Computed properties of SbTaS4 (P3m1)

This crystal was derived from SbVS4 (P3m1; itself made from SnS2 by substitution) by replacing V by Ta.

Method
The geometry is from PBE+D3(BJ) (VASP, 500 eV cutoff) under symmetry constraints.

Computing times, on virtual CPUs of a shared server
Method | k-points | One run
PBE+D3(BJ) (VASP) | 12×12×3 | 98 s on 1 CPU
SCAN (VASP) | 12×12×3 | 5.6 min on 1 CPU
One run is the wall time to compute the 6-atom cell from scratch, at fixed geometry with those k-points, plus any analysis of its bands, orbitals and charges, which differs between methods.

The density of states is a broadened average over interpolated bands, and can be 20% or more from the value at the Fermi level itself. The formation energy's elemental references include the S8 molecule.

Structure
The crystal is trigonal, P3m1 (No. 156), with a = 3.494 Å, c = 11.830 Å. Its sites are S 1c (2/3, 1/3, 0.7627), 1b (1/3, 2/3, 0.2498), 1a (0, 0, 0.0010), 1a (0, 0, 0.4865); Ta 1c (2/3, 1/3, 0.1255); Sb 1b (1/3, 2/3, 0.6246).

Properties
Formation energy (eV/atom): PBE+D3(BJ) gives −0.630
Volume per atom (Å³): PBE+D3(BJ) gives 20.84
Density of states at E_F (states/eV per atom): PBE+D3(BJ) gives 0.54

It has no band gap in PBE+D3(BJ), and the states at the Fermi level are mainly Ta d and S p.